Crystal record: I3ClF12 (Cm)

I3ClF12 was built from BrF3 (Cmc21) by replacing Br by I, then replacing 25% of the I by Cl in an ordered pattern.

VASP relaxed the cell in rev-vdW-DF2, with PBE PAW potentials (F, Cl, I), a 520 eV cutoff, Gaussian smearing of 0.02 eV. A copy was also relaxed with the machine-learned potential PET-MAD-S 1.6+D3(BJ).

Computing times, on virtual CPUs of a shared Intel Xeon server
Method | k-points | One run
rev-vdW-DF2 (VASP) | 5×5×5 | 5.1 min on 16 CPUs
PET-MAD-S 1.6+D3(BJ) | n/a | under 1 s on 1 CPU
One run is the wall time to compute the 16-atom cell from scratch, at fixed geometry with those k-points, plus any analysis of its bands, orbitals and charges, which differs between methods.

Spin-orbit coupling is left out of the properties listed below, though the crystal holds I. The formation energy's elemental references include the I2 molecule.

The crystal is monoclinic (Cm). Its primitive cell in extended XYZ format, in Å:
16
Lattice="0 -5.3285 0 -0.0709 0 7.611 -6.5709 2.6643 -3.7461" pbc="T T T"
F -0.826 -2.664 4.417
F -0.645 0 0.744
F -3.761 -2.664 3.218
F -4.014 0 -0.773
F -3.274 -2.664 -1.722
F -3.344 0 1.849
F -0.179 -2.664 1.971
F -6.584 -2.664 2.026
F -5.701 -2.664 -0.826
F -5.772 0 2.96
F -2.383 -2.664 1.054
F -2.407 0 4.622
Cl -1.739 -2.664 2.614
I -1.826 0 6.469
I -4.977 -2.664 -2.633
I -5.138 0 1.118

Method | Band gap (eV) | Formation energy (eV/atom) | Volume per atom (Å³) | Bulk modulus (GPa)
rev-vdW-DF2 | 1.15 | −1.328 | 16.74 | n/a
PET-MAD-S 1.6+D3(BJ) | n/a | −1.305 | 16.25 | 20

In rev-vdW-DF2 the gap is indirect; the valence edge is mainly I p and F p; the conduction edge is mainly Cl p and F p.

At 0 K, PET-MAD-S 1.6+D3(BJ) finds no imaginary vibration in a supercell of 32 atoms. Its rev-vdW-DF2 energy of mixing from IF3 and ClF3 in the Cmc21 structure is +8 meV/atom.